Relaxed structures: CO2

In CO2 at 2 GPa, every O atom was replaced by S, Se or Te. Each began in the structure of CO2, and the atoms and the lattice relaxed at 2 GPa within its symmetry.

CO2 (P42/mnm), at 2 GPa, relaxed in r2SCAN+rVV10 (our DFT code):
{"group": "P4_2/mnm", "cell": {"a": 3.988, "c": 4.506}, "sites": [["C", "2a", 0, 0, 0], ["O", "4f", 0.2056, 0.2056, 0]]}

CS2 (P42/mnm), at 2 GPa, relaxed in r2SCAN+rVV10 (our DFT code):
{"group": "P4_2/mnm", "cell": {"a": 4.872, "c": 5.567}, "sites": [["C", "2a", 0, 0, 0], ["S", "4f", 0.2248, 0.2248, 0]]}

CS2 (P42/mnm), at 2 GPa, relaxed in vdW-DF3-opt1 (Quantum ESPRESSO):
{"group": "P4_2/mnm", "cell": {"a": 4.808, "c": 5.483}, "sites": [["C", "2a", 0, 0, 0], ["S", "4f", 0.2291, 0.2291, 0]]}

CSe2 (P42/mnm), at 2 GPa, relaxed in r2SCAN+rVV10 (our DFT code):
{"group": "P4_2/mnm", "cell": {"a": 5.123, "c": 5.717}, "sites": [["C", "2a", 0, 0, 0], ["Se", "4f", 0.2328, 0.2328, 0]]}

CSe2 (P42/mnm), at 2 GPa, relaxed in rVV10 (our DFT code):
{"group": "P4_2/mnm", "cell": {"a": 5.149, "c": 5.692}, "sites": [["C", "2a", 0, 0, 0], ["Se", "4f", 0.2345, 0.2345, 0]]}

CSe2 (P42/mnm), at 2 GPa, relaxed in LDA (GPAW):
{"group": "P4_2/mnm", "cell": {"a": 5.011, "c": 5.406}, "sites": [["C", "2a", 0, 0, 0], ["Se", "4f", 0.2383, 0.2383, 0]]}

CSe2 (P42/mnm), at 2 GPa, relaxed in vdW-DF3-opt1 (Quantum ESPRESSO):
{"group": "P4_2/mnm", "cell": {"a": 5.071, "c": 5.622}, "sites": [["C", "2a", 0, 0, 0], ["Se", "4f", 0.236, 0.236, 0]]}

CTe2 (P42/mnm), at 2 GPa, relaxed in r2SCAN+rVV10 (our DFT code):
{"group": "P4_2/mnm", "cell": {"a": 6.512, "c": 4.333}, "sites": [["C", "2a", 0, 0, 0], ["Te", "4f", 0.2067, 0.2067, 0]]}

CTe2 (P42/mnm), at 2 GPa, relaxed in rVV10 (our DFT code):
{"group": "P4_2/mnm", "cell": {"a": 6.5, "c": 4.333}, "sites": [["C", "2a", 0, 0, 0], ["Te", "4f", 0.2099, 0.2099, 0]]}

CTe2 (P42/mnm), at 2 GPa, relaxed in LDA (GPAW):
{"group": "P4_2/mnm", "cell": {"a": 6.171, "c": 4.255}, "sites": [["C", "2a", 0, 0, 0], ["Te", "4f", 0.2178, 0.2178, 0]]}

CTe2 (P42/mnm), at 2 GPa, relaxed in vdW-DF3-opt1 (Quantum ESPRESSO):
{"group": "P4_2/mnm", "cell": {"a": 6.399, "c": 4.259}, "sites": [["C", "2a", 0, 0, 0], ["Te", "4f", 0.212, 0.212, 0]]}
